Relaxed structures: InGa6AlN8

One point defect at a time was put into InGa6AlN8: Al-on-Ga antisite (site 1 of 2); In-on-Ga antisite (site 1 of 2); Ga vacancy (site 2 of 2). The perfect cell has 32 atoms. Its lattice was held, and the atoms relaxed.

InGa6AlN8 (P-4m2), relaxed in r2SCAN (VASP):
{"group": "P-4m2", "cell": {"a": 6.437, "c": 4.545}, "sites": [["Al", "1a", 0, 0, 0], ["Ga", "2g", 0, 0.5, 0.9974], ["Ga", "4i", 0.2437, 0.2437, 0.5], ["In", "1b", 0.5, 0.5, 0], ["N", "4j", 0, 0.2422, 0.2373], ["N", "4k", 0.2335, 0.5, 0.7274]]}

InGa6AlN8 (P-4m2), relaxed in PBEsol (VASP):
{"group": "P-4m2", "cell": {"a": 6.425, "c": 4.538}, "sites": [["Al", "1a", 0, 0, 0], ["Ga", "2g", 0, 0.5, 0.9979], ["Ga", "4i", 0.2439, 0.2439, 0.5], ["In", "1b", 0.5, 0.5, 0], ["N", "4j", 0, 0.2431, 0.2383], ["N", "4k", 0.2334, 0.5, 0.7276]]}

InGa6AlN8 (P-4m2), relaxed in SG4 (VASP):
{"group": "P-4m2", "cell": {"a": 6.417, "c": 4.531}, "sites": [["Al", "1a", 0, 0, 0], ["Ga", "2g", 0, 0.5, 0.9979], ["Ga", "4i", 0.2437, 0.2437, 0.5], ["In", "1b", 0.5, 0.5, 0], ["N", "4j", 0, 0.2429, 0.238], ["N", "4k", 0.2332, 0.5, 0.7272]]}

A neutral Al-on-Ga antisite (site 1 of 2) in InGa6AlN8 (P-4m2), 32-atom cell, relaxed in r2SCAN (VASP):
32
Lattice="6.4373 0 -4.5452 -6.4373 0 -4.5452 0 6.4373 -4.5452" pbc="T T T"
Ga -1.559 4.869 -11.361
Al 1.57 4.867 -11.363
N 0.003 1.558 -10.167
N 0.047 4.883 -10.2
In -3.227 3.22 -9.083
Ga 0.005 3.225 -9.085
Al -6.433 6.433 -9.085
Ga -3.225 6.433 -9.096
Al 0.004 6.433 -9.096
Ga 3.214 6.432 -9.111
N -4.883 6.39 -7.981
N -1.558 6.435 -8.014
N 4.874 6.436 -8.016
N -1.501 3.22 -7.856
N 1.505 3.213 -7.851
N 4.931 3.219 -7.853
N -4.935 3.263 -7.82
Ga -1.569 1.569 -6.818
Ga 1.568 1.559 -6.819
Ga -1.58 4.868 -6.817
Ga 1.569 4.868 -6.818
N -3.22 1.501 -5.78
N 3.218 1.506 -5.782
N -3.263 4.935 -5.816
N 3.224 4.933 -5.784
N 0.002 1.563 -5.62
N -0.005 4.878 -5.626
In -3.22 3.227 -4.553
Ga 0.006 3.223 -4.525
N 1.56 0.005 -3.464
Ga -1.568 1.568 -2.273
Ga 1.569 1.58 -2.274

A neutral Al-on-Ga antisite (site 1 of 2) in InGa6AlN8 (P-4m2), 32-atom cell, relaxed in PBEsol (VASP):
32
Lattice="6.4254 0 -4.5384 -6.4254 0 -4.5384 0 6.4254 -4.5384" pbc="T T T"
Ga -1.558 4.859 -11.345
Al 1.569 4.857 -11.346
N 0.002 1.561 -10.156
N 0.041 4.868 -10.185
In -3.221 3.214 -9.07
Ga 0.004 3.219 -9.073
Al -6.421 6.423 -9.072
Ga -3.219 6.421 -9.081
Al 0.003 6.421 -9.081
Ga 3.209 6.42 -9.093
N -4.868 6.384 -7.969
N -1.561 6.424 -7.997
N 4.86 6.424 -7.999
N -1.498 3.214 -7.845
N 1.501 3.208 -7.84
N 4.923 3.213 -7.843
N -4.927 3.25 -7.813
Ga -1.567 1.567 -6.808
Ga 1.566 1.558 -6.809
Ga -1.576 4.858 -6.806
Ga 1.568 4.857 -6.808
N -3.214 1.498 -5.77
N 3.212 1.502 -5.772
N -3.25 4.927 -5.802
N 3.218 4.924 -5.775
N 0.001 1.565 -5.616
N -0.004 4.864 -5.622
In -3.214 3.221 -4.545
Ga 0.005 3.217 -4.522
N 1.562 0.004 -3.455
Ga -1.567 1.567 -2.269
Ga 1.567 1.576 -2.27

A neutral In-on-Ga antisite (site 1 of 2) in InGa6AlN8 (P-4m2), 32-atom cell, relaxed in r2SCAN (VASP):
32
Lattice="6.4373 0 -4.5452 -6.4373 0 -4.5452 0 6.4373 -4.5452" pbc="T T T"
Ga -1.601 4.87 -11.363
In 1.566 4.871 -11.363
N -0.011 1.572 -10.184
N -0.129 4.869 -10.084
Ga -0.02 3.205 -9.058
N -1.541 0.008 -8
N 1.557 6.414 -8.021
N 1.499 3.236 -7.854
N -1.511 3.217 -7.832
N 4.945 3.219 -7.844
Ga -1.568 1.568 -6.818
Ga 1.567 1.601 -6.818
Ga -1.532 4.872 -6.809
Ga 1.568 4.869 -6.818
N -3.217 1.511 -5.804
N 3.218 1.492 -5.791
N 3.201 4.939 -5.782
N -3.092 4.932 -5.693
N -0.008 1.541 -5.636
N 0.024 4.88 -5.614
Ga -3.205 0.02 -4.578
Ga -0.013 3.197 -4.559
In 3.244 3.21 -4.567
Al -0.023 0.005 -4.525
Ga 3.24 0.013 -4.531
In -3.21 3.193 -4.524
N -4.869 0.129 -3.552
N -1.572 0.011 -3.451
N 1.505 3.092 -3.397
Ga 1.566 1.532 -2.282
Ga -1.573 1.573 -2.273
Al -0.005 0.023 -0.02

A neutral In-on-Ga antisite (site 1 of 2) in InGa6AlN8 (P-4m2), 32-atom cell, relaxed in PBEsol (VASP):
32
Lattice="6.4254 0 -4.5384 -6.4254 0 -4.5384 0 6.4254 -4.5384" pbc="T T T"
Ga -1.599 4.86 -11.346
In 1.564 4.862 -11.346
N -0.011 1.573 -10.173
N -0.131 4.854 -10.072
Ga -0.02 3.197 -9.047
N -1.544 0.008 -7.983
N 1.561 6.401 -8.005
N -1.508 3.211 -7.821
N 1.495 3.23 -7.843
N 4.935 3.213 -7.834
Ga -1.566 1.566 -6.808
Ga 1.566 1.599 -6.807
Ga -1.53 4.862 -6.799
Ga 1.567 4.858 -6.808
N -3.211 1.508 -5.794
N 3.212 1.49 -5.781
N 3.196 4.93 -5.772
N -3.085 4.925 -5.684
N -0.008 1.544 -5.632
N 0.024 4.865 -5.61
Ga -3.197 0.02 -4.568
Ga -0.015 3.192 -4.555
In 3.238 3.205 -4.558
Al -0.021 0.005 -4.518
Ga 3.233 0.015 -4.522
In -3.205 3.187 -4.518
N -4.854 0.131 -3.543
N -1.573 0.011 -3.442
N 1.5 3.085 -3.393
Ga 1.563 1.53 -2.277
Ga -1.572 1.572 -2.269
Al -0.005 0.021 -0.02

A neutral In-on-Ga antisite (site 1 of 2) in InGa6AlN8 (P-4m2), 32-atom cell, relaxed in SG4 (VASP):
32
Lattice="6.4165 0 -4.531 -6.4165 0 -4.531 0 6.4165 -4.531" pbc="T T T"
Ga -1.597 4.854 -11.328
In 1.56 4.856 -11.328
N -0.011 1.571 -10.155
N -0.133 4.848 -10.053
Ga -0.019 3.193 -9.031
N -1.541 0.008 -7.971
N 1.558 6.392 -7.994
N -1.505 3.206 -7.805
N 1.492 3.226 -7.829
N 4.931 3.209 -7.819
Ga -1.563 1.563 -6.797
Ga 1.563 1.597 -6.796
Ga -1.527 4.856 -6.788
Ga 1.564 4.853 -6.797
N -3.206 1.505 -5.788
N 3.208 1.486 -5.774
N 3.19 4.924 -5.765
N -3.079 4.919 -5.675
N -0.008 1.541 -5.622
N 0.024 4.859 -5.599
Ga -3.193 0.019 -4.563
In 3.234 3.2 -4.552
Al -0.021 0.006 -4.511
Ga 3.229 0.014 -4.515
In -3.2 3.182 -4.51
Ga -0.014 3.187 -4.547
N -4.848 0.133 -3.54
N -1.571 0.011 -3.438
N 1.498 3.079 -3.387
Ga 1.56 1.527 -2.274
Ga -1.569 1.569 -2.266
Al -0.006 0.021 -0.02

A neutral Ga vacancy (site 2 of 2) in InGa6AlN8 (P-4m2), 32-atom cell, spin-polarized, relaxed in r2SCAN (VASP):
{"group": "Fmm2", "cell": {"a": 12.875, "b": 12.875, "c": 9.09}, "sites": [["Al", "8d", 0.2488, 0, 0.2458], ["Ga", "4a", 0, 0, 0.2473], ["Ga", "8b", 0.25, 0.25, 0.2514], ["Ga", "16e", 0.1276, 0.1247, 0.0033], ["Ga", "16e", 0.1293, 0.12, 0.4969], ["In", "8c", 0, 0.243, 0.7517], ["N", "8c", 0, 0.1195, 0.1164], ["N", "8c", 0, 0.1214, 0.5992], ["N", "8d", 0.1289, 0, 0.3647], ["N", "8d", 0.1464, 0, 0.8883], ["N", "16e", 0.1336, 0.25, 0.3858], ["N", "16e", 0.2488, 0.122, 0.6313]]}

A neutral Ga vacancy (site 2 of 2) in InGa6AlN8 (P-4m2), 32-atom cell, spin-polarized, relaxed in PBEsol (VASP):
{"group": "Fmm2", "cell": {"a": 12.851, "b": 12.851, "c": 9.077}, "sites": [["Al", "8d", 0.2497, 0, 0.2468], ["Ga", "4a", 0, 0, 0.2479], ["Ga", "8b", 0.25, 0.25, 0.251], ["Ga", "16e", 0.1275, 0.1237, 0.0026], ["Ga", "16e", 0.1293, 0.1203, 0.497], ["In", "8c", 0, 0.2432, 0.7515], ["N", "8c", 0, 0.1193, 0.1167], ["N", "8c", 0, 0.1225, 0.5983], ["N", "8d", 0.1286, 0, 0.3657], ["N", "8d", 0.1452, 0, 0.8883], ["N", "16e", 0.1336, 0.2497, 0.8858], ["N", "16e", 0.2486, 0.1225, 0.6312]]}
